Relaxed structures: SrZrO2

Films of SrZrO2 with (11-20) faces were cut to different thicknesses. Each has the bulk's composition, and bare surfaces. Indices refer to the conventional cell of the ordered crystal (R3m). The in-plane lattice was held at the bulk's, and all atoms relaxed.

The (11-20) surface of SrZrO2 (R3m), 3.6 Å film, relaxed in PBEsol:
8
Lattice="6.8842 -0.0006 0 -1.9122 5.9872 0 0 0 14.8145" pbc="T T F"
Sr 1.368 5.78 6.326
O -0.868 5.486 6.94
Zr 5.323 3.549 7.275
O 4.408 1.649 7.417
O 3.452 4.643 7.398
Zr 6.279 0.555 7.539
O 0.088 2.492 7.875
Sr 2.324 2.786 8.488

The (11-20) surface of SrZrO2 (R3m), 5.4 Å film, relaxed in PBEsol:
12
Lattice="6.8842 -0.0006 0 -1.9122 5.9872 0 0 0 16.6291" pbc="T T F"
Sr 3.166 0.106 6.326
O 4.102 2.257 6.436
O -0.994 5.078 6.631
Zr 5.781 3.077 6.765
O -0.323 2.004 8.315
Sr 2.663 3.086 8.315
O 3.057 5.463 8.315
Zr 5.009 5.829 8.315
Zr 5.781 3.077 9.864
O -0.994 5.078 9.998
O 4.102 2.257 10.193
Sr 3.166 0.106 10.303

The (11-20) surface of SrZrO2 (R3m), 7.3 Å film, relaxed in PBEsol:
16
Lattice="6.8842 -0.0006 0 -1.9122 5.9872 0 0 0 18.4436" pbc="T T F"
Sr 3.25 0.073 6.377
O 4.103 2.308 6.452
Zr 5.772 3.19 6.834
O -0.922 5.201 6.761
O -0.23 1.935 8.166
Sr 2.544 3.018 8.199
O 2.969 5.425 8.195
Zr 4.888 5.789 8.466
Zr 5.844 2.796 9.978
Sr 3.5 0.024 10.245
O 3.925 2.431 10.249
O -1.186 4.929 10.278
Zr 6.728 0.197 11.61
O 0.034 2.208 11.682
O 3.147 5.301 11.991
Sr 2.294 3.066 12.066
